Relaxed structures: Ga2B5N6As

In Ga2B5N6As, one Ga atom in 6 (3-fold site) was replaced by Ti, Ge or Cd. All runs used one cell of 42 atoms, in which the atoms and the lattice relaxed.

Ga2B5N6As (Cm), relaxed in r2SCAN (our DFT code):
{"group": "Cm", "cell": {"a": 9.469, "b": 2.847, "c": 8.74, "beta": 96.59}, "sites": [["As", "2a", 0.2551, 0, 0.7776], ["B", "2a", 0.0014, 0, 0.0088], ["B", "2a", 0.0686, 0.5, 0.2554], ["B", "2a", 0.2046, 0.5, 0.9069], ["B", "2a", 0.2922, 0, 0.1408], ["B", "2a", 0.4523, 0, 0.7391], ["Ga", "2a", 0.1316, 0, 0.5441], ["Ga", "2a", 0.3593, 0.5, 0.4175], ["N", "2a", 0.0363, 0.5, 0.9139], ["N", "2a", 0.1065, 0, 0.1622], ["N", "2a", 0.1581, 0.5, 0.4105], ["N", "2a", 0.3212, 0.5, 0.0512], ["N", "2a", 0.4046, 0, 0.2864], ["N", "2a", 0.4581, 0.5, 0.6356]]}

Ga2B5N6As (Cm), relaxed in PBEsol (our DFT code):
{"group": "Cm", "cell": {"a": 9.419, "b": 2.837, "c": 8.741, "beta": 96.5}, "sites": [["As", "2a", 0.255, 0, 0.778], ["B", "2a", 0.0689, 0.5, 0.254], ["B", "2a", 0.2036, 0.5, 0.9081], ["B", "2a", 0.2907, 0, 0.1405], ["B", "2a", 0.4534, 0, 0.7394], ["B", "2a", 0.4994, 0.5, 0.0084], ["Ga", "2a", 0.1325, 0, 0.5437], ["Ga", "2a", 0.3605, 0.5, 0.4182], ["N", "2a", 0.0354, 0.5, 0.9146], ["N", "2a", 0.1074, 0, 0.1616], ["N", "2a", 0.1582, 0.5, 0.4092], ["N", "2a", 0.3217, 0.5, 0.0512], ["N", "2a", 0.4051, 0, 0.2853], ["N", "2a", 0.4584, 0.5, 0.6377]]}

Ga2B5N6As (Cm), relaxed in BEEF-vdW (VASP):
{"group": "Cm", "cell": {"a": 9.538, "b": 2.866, "c": 8.83, "beta": 96.69}, "sites": [["As", "2a", 0.2553, 0, 0.7784], ["B", "2a", 0.0018, 0, 0.0089], ["B", "2a", 0.0683, 0.5, 0.2545], ["B", "2a", 0.2043, 0.5, 0.9076], ["B", "2a", 0.2922, 0, 0.1402], ["B", "2a", 0.4529, 0, 0.7402], ["Ga", "2a", 0.1318, 0, 0.5441], ["Ga", "2a", 0.3593, 0.5, 0.4171], ["N", "2a", 0.0365, 0.5, 0.9145], ["N", "2a", 0.1063, 0, 0.1618], ["N", "2a", 0.1572, 0.5, 0.4091], ["N", "2a", 0.3208, 0.5, 0.0509], ["N", "2a", 0.4048, 0, 0.2846], ["N", "2a", 0.4584, 0.5, 0.638]]}

Ga2B5N6As (Cm), relaxed in HSE06 (our DFT code):
{"group": "Cm", "cell": {"a": 9.423, "b": 2.837, "c": 8.724, "beta": 96.53}, "sites": [["As", "2a", 0.2551, 0, 0.7784], ["B", "2a", 0.0003, 0, 0.0086], ["B", "2a", 0.0689, 0.5, 0.2545], ["B", "2a", 0.2041, 0.5, 0.9078], ["B", "2a", 0.2915, 0, 0.1403], ["B", "2a", 0.4529, 0, 0.7395], ["Ga", "2a", 0.1318, 0, 0.544], ["Ga", "2a", 0.3596, 0.5, 0.417], ["N", "2a", 0.0359, 0.5, 0.9145], ["N", "2a", 0.1073, 0, 0.162], ["N", "2a", 0.158, 0.5, 0.4101], ["N", "2a", 0.3216, 0.5, 0.0511], ["N", "2a", 0.405, 0, 0.2857], ["N", "2a", 0.458, 0.5, 0.6364]]}

Cd substituting for Ga (3-fold site) in Ga2B5N6As (Cm), 1 in 6, relaxed in r2SCAN (our DFT code):
42
Lattice="4.766 -4.2103 -0.086 -4.766 -4.2103 0.086 1.0232 0 -8.8863" pbc="T T T"
B 3.781 -5.612 -8.202
B 3.781 -2.809 -8.202
N 0.595 -7.02 -8.141
B -1.02 -4.21 -8.067
N 0.567 -4.21 -8.109
N 0.595 -1.4 -8.141
As 3.113 -4.21 -7.003
As -1.618 -5.651 -6.849
As -1.618 -2.77 -6.849
B 1.24 -7.034 -6.579
B 1.204 -4.21 -6.554
B 1.24 -1.386 -6.579
N 1.052 -5.62 -5.661
N -3.543 -4.21 -5.676
N 1.052 -2.801 -5.661
Cd 4.087 -4.21 -4.9
Ga -0.685 -5.629 -4.785
Ga -0.685 -2.792 -4.785
Ga 1.757 -5.62 -3.704
Ga 1.757 -2.8 -3.704
Ga -3.005 -4.21 -3.645
N -1.091 -4.21 -3.616
N -1.162 -6.901 -3.506
N -1.162 -1.52 -3.506
N 1.169 -7.027 -2.542
N 1.191 -4.21 -2.547
N 1.169 -1.394 -2.542
B -0.396 -4.21 -2.251
B -0.42 -6.988 -2.234
B -0.42 -1.433 -2.234
N 3.901 -4.21 -1.501
N -0.837 -5.592 -1.4
N -0.837 -2.829 -1.4
B 2.139 -4.21 -1.313
B -2.665 -5.608 -1.217
B -2.665 -2.813 -1.217
N 1.785 -5.625 -0.51
N 1.785 -2.795 -0.51
N -3.006 -4.21 -0.397
B 4.745 -4.21 -0.183
B -0.034 -5.608 -0.08
B -0.034 -2.813 -0.08

Cd substituting for Ga (3-fold site) in Ga2B5N6As (Cm), 1 in 6, relaxed in PBEsol (our DFT code):
42
Lattice="4.7278 -4.1962 -0.0809 -4.7278 -4.1962 0.0809 1.0056 0 -8.8905" pbc="T T T"
N 0.595 -6.996 -8.151
B 3.751 -5.594 -8.21
B 3.751 -2.799 -8.21
N 0.595 -1.396 -8.151
B -1.008 -4.196 -8.081
N 0.569 -4.196 -8.12
As 3.087 -4.196 -7.004
As -1.61 -5.63 -6.856
As -1.61 -2.763 -6.856
B 1.208 -7.005 -6.591
B 1.176 -4.196 -6.565
B 1.208 -1.387 -6.591
N 1.038 -5.601 -5.685
N -3.523 -4.196 -5.699
N 1.038 -2.792 -5.685
Cd 4.038 -4.196 -4.897
Ga -0.694 -5.612 -4.786
Ga -0.694 -2.781 -4.786
Ga 1.725 -5.601 -3.711
Ga -3.004 -4.196 -3.657
Ga 1.725 -2.791 -3.711
N -1.092 -4.196 -3.609
N -1.156 -6.883 -3.5
N -1.156 -1.51 -3.5
N 1.154 -7.003 -2.529
N 1.169 -4.196 -2.536
N 1.154 -1.389 -2.529
B -0.419 -6.969 -2.222
B -0.404 -4.196 -2.244
B -0.419 -1.423 -2.222
N 3.859 -4.196 -1.49
N -0.849 -5.575 -1.395
N -0.849 -2.818 -1.395
B 2.128 -4.196 -1.306
B -2.62 -5.588 -1.218
B -2.62 -2.804 -1.218
N 1.752 -5.604 -0.503
N 1.752 -2.788 -0.503
N -2.99 -4.196 -0.398
B 4.737 -4.196 -0.176
B 0.001 -5.589 -0.08
B 0.001 -2.803 -0.08

Cd substituting for Ga (3-fold site) in Ga2B5N6As (Cm), 1 in 6, relaxed in BEEF-vdW (VASP):
42
Lattice="4.8044 -4.2376 -0.093 -4.8044 -4.2376 0.093 1.0427 0 -8.9818" pbc="T T T"
B 3.826 -5.649 -8.299
B 3.826 -2.827 -8.299
N 0.609 -7.065 -8.234
B -1.016 -4.238 -8.157
N 0.578 -4.238 -8.202
N 0.609 -1.41 -8.234
As 3.143 -4.238 -7.09
As -1.624 -5.688 -6.925
As -1.624 -2.787 -6.925
B 1.253 -7.079 -6.666
B 1.253 -1.397 -6.666
B 1.215 -4.238 -6.638
N -3.561 -4.238 -5.761
N 1.067 -5.655 -5.749
N 1.067 -2.82 -5.749
Cd 4.128 -4.238 -4.961
Ga -0.684 -5.666 -4.835
Ga -0.684 -2.81 -4.835
Ga 1.778 -5.657 -3.738
Ga -3.023 -4.238 -3.67
Ga 1.778 -2.819 -3.738
N -1.088 -4.238 -3.639
N -1.161 -6.943 -3.528
N -1.161 -1.532 -3.528
N 1.177 -7.071 -2.552
N 1.2 -4.238 -2.558
N 1.177 -1.404 -2.552
B -0.394 -4.238 -2.265
B -0.418 -7.032 -2.248
B -0.418 -1.443 -2.248
N 3.937 -4.238 -1.518
N -0.839 -5.627 -1.41
N -0.839 -2.848 -1.41
B 2.158 -4.238 -1.323
B -2.689 -5.645 -1.218
B -2.689 -2.83 -1.218
N 1.808 -5.662 -0.516
N 1.808 -2.813 -0.516
N -3.027 -4.238 -0.395
B 4.777 -4.238 -0.192
B -0.043 -5.644 -0.08
B -0.043 -2.831 -0.08

Cd substituting for Ga (3-fold site) in Ga2B5N6As (Cm), 1 in 6, relaxed in HSE06 (our DFT code):
42
Lattice="4.7337 -4.1971 -0.0813 -4.7337 -4.1971 0.0813 1.0079 0 -8.8696" pbc="T T T"
B 3.753 -5.596 -8.191
B 3.753 -2.798 -8.191
N 0.59 -6.998 -8.13
B -1.011 -4.197 -8.063
N 0.564 -4.197 -8.101
N 0.59 -1.396 -8.13
As 3.087 -4.197 -6.993
As -1.614 -5.63 -6.843
As -1.614 -2.764 -6.843
B 1.216 -7.009 -6.572
B 1.216 -1.385 -6.572
B 1.183 -4.197 -6.548
N 1.04 -5.602 -5.658
N -3.527 -4.197 -5.669
N 1.04 -2.792 -5.658
Cd 4.043 -4.197 -4.889
Ga -0.689 -5.611 -4.777
Ga -0.689 -2.783 -4.777
Ga 1.737 -5.603 -3.69
Ga 1.737 -2.791 -3.69
Ga -2.993 -4.197 -3.641
N -1.087 -4.197 -3.606
N -1.155 -6.881 -3.499
N -1.155 -1.513 -3.499
N 1.157 -7.006 -2.53
N 1.175 -4.197 -2.535
N 1.157 -1.388 -2.53
B -0.42 -6.969 -2.222
B -0.401 -4.197 -2.242
B -0.42 -1.426 -2.222
N 3.866 -4.197 -1.491
N -0.845 -5.576 -1.395
N -0.845 -2.818 -1.395
B 2.126 -4.197 -1.302
B -2.633 -5.589 -1.214
B -2.633 -2.805 -1.214
N 1.758 -5.607 -0.504
N 1.758 -2.787 -0.504
N -2.993 -4.197 -0.398
B 4.731 -4.197 -0.177
B -0.01 -5.591 -0.081
B -0.01 -2.803 -0.081
